Relaxed structures: Cd2SeTe

Shear strain was applied to Cd2SeTe between [1-100] and [0001]. The strain is the decrease of the right angle between them, in hundredths of a radian. Indices refer to the conventional cell of the ordered crystal (R-3m). Only the atoms relaxed in the strained cells.

Cd2SeTe (R-3m), +1.5% shear strain between [1-100] and [0001], relaxed in r2SCAN (VASP):
{"group": "C2/m", "cell": {"a": 7.194, "b": 4.153, "c": 7.221, "beta": 108.53}, "sites": [["Cd", "4i", 0.2446, 0.5, 0.2334], ["Se", "2a", 0, 0, 0], ["Te", "2d", 0, 0.5, 0.5]]}

Cd2SeTe (R-3m), +1.5% shear strain between [1-100] and [0001], relaxed in PBEsol (VASP):
{"group": "C2/m", "cell": {"a": 7.089, "b": 4.093, "c": 7.174, "beta": 108.37}, "sites": [["Cd", "4i", 0.2442, 0.5, 0.2325], ["Se", "2a", 0, 0, 0], ["Te", "2d", 0, 0.5, 0.5]]}

Cd2SeTe (R-3m), +3% shear strain between [1-100] and [0001], relaxed in r2SCAN (VASP):
{"group": "C2/m", "cell": {"a": 7.194, "b": 4.153, "c": 7.188, "beta": 107.76}, "sites": [["Cd", "4i", 0.2448, 0.5, 0.2334], ["Se", "2a", 0, 0, 0], ["Te", "2d", 0, 0.5, 0.5]]}

Cd2SeTe (R-3m), +3% shear strain between [1-100] and [0001], relaxed in PBEsol (VASP):
{"group": "C2/m", "cell": {"a": 7.089, "b": 4.093, "c": 7.14, "beta": 107.6}, "sites": [["Cd", "4i", 0.2443, 0.5, 0.2325], ["Se", "2a", 0, 0, 0], ["Te", "2d", 0, 0.5, 0.5]]}

Cd2SeTe (R-3m), +4.5% shear strain between [1-100] and [0001], relaxed in r2SCAN (VASP):
{"group": "C2/m", "cell": {"a": 7.195, "b": 4.153, "c": 7.154, "beta": 106.99}, "sites": [["Cd", "4i", 0.245, 0.5, 0.2334], ["Se", "2a", 0, 0, 0], ["Te", "2d", 0, 0.5, 0.5]]}

Cd2SeTe (R-3m), +4.5% shear strain between [1-100] and [0001], relaxed in PBEsol (VASP):
{"group": "C2/m", "cell": {"a": 7.09, "b": 4.093, "c": 7.108, "beta": 106.82}, "sites": [["Cd", "4i", 0.2444, 0.5, 0.2324], ["Se", "2a", 0, 0, 0], ["Te", "2d", 0, 0.5, 0.5]]}
